Relaxed structures: LaAuAl3

In LaAuAl3, one Au atom in 5 was replaced by Pd or Pt. All runs used one cell of 25 atoms, in which the atoms and the lattice relaxed.

LaAuAl3 (I4mm), relaxed in r2SCAN (VASP):
{"group": "I4mm", "cell": {"a": 4.371, "c": 10.883}, "sites": [["Al", "2a", 0, 0, 0.6019], ["Al", "4b", 0, 0.5, 0.25], ["Au", "2a", 0, 0, 0.3716], ["La", "2a", 0, 0, 0.0105]]}

Pd substituting for Au in LaAuAl3 (I4mm), 1 in 5, relaxed in r2SCAN (VASP):
{"group": "I4", "cell": {"a": 9.752, "c": 10.892}, "sites": [["Al", "2a", 0, 0, 0.1963], ["Al", "4b", 0, 0.5, 0.3497], ["Al", "8c", 0.0979, 0.1962, 0.8523], ["Al", "8c", 0.0989, 0.1986, 0.3492], ["Al", "8c", 0.1001, 0.7006, 0.7025], ["Au", "8c", 0.101, 0.7, 0.4714], ["La", "2a", 0, 0, 0.6114], ["La", "8c", 0.1, 0.6999, 0.1105], ["Pd", "2a", 0, 0, 0.9691]]}

Pd substituting for Au in LaAuAl3 (I4mm), 1 in 5, relaxed in PBE (VASP):
{"group": "I4", "cell": {"a": 9.791, "c": 10.937}, "sites": [["Al", "2a", 0, 0, 0.1959], ["Al", "4b", 0, 0.5, 0.3493], ["Al", "8c", 0.0979, 0.1963, 0.8522], ["Al", "8c", 0.0988, 0.1983, 0.3487], ["Al", "8c", 0.1002, 0.7006, 0.7029], ["Au", "8c", 0.1009, 0.7001, 0.472], ["La", "2a", 0, 0, 0.6116], ["La", "8c", 0.1, 0.6997, 0.1103], ["Pd", "2a", 0, 0, 0.9693]]}

Pt substituting for Au in LaAuAl3 (I4mm), 1 in 5, relaxed in r2SCAN (VASP):
{"group": "I4", "cell": {"a": 9.756, "c": 10.88}, "sites": [["Al", "2a", 0, 0, 0.1946], ["Al", "4b", 0, 0.5, 0.35], ["Al", "8c", 0.098, 0.1964, 0.8531], ["Al", "8c", 0.0991, 0.198, 0.3488], ["Al", "8c", 0.1002, 0.7, 0.7026], ["Au", "8c", 0.1002, 0.7004, 0.4715], ["La", "2a", 0, 0, 0.6129], ["La", "8c", 0.1001, 0.7003, 0.1101], ["Pt", "2a", 0, 0, 0.9686]]}

Pt substituting for Au in LaAuAl3 (I4mm), 1 in 5, relaxed in PBE (VASP):
{"group": "I4", "cell": {"a": 9.795, "c": 10.926}, "sites": [["Al", "2a", 0, 0, 0.1947], ["Al", "4b", 0, 0.5, 0.3496], ["Al", "8c", 0.0981, 0.1966, 0.8528], ["Al", "8c", 0.0991, 0.1978, 0.3483], ["Al", "8c", 0.1002, 0.7001, 0.703], ["Au", "8c", 0.1, 0.7005, 0.4721], ["La", "2a", 0, 0, 0.6131], ["La", "8c", 0.1001, 0.7004, 0.1098], ["Pt", "2a", 0, 0, 0.9688]]}
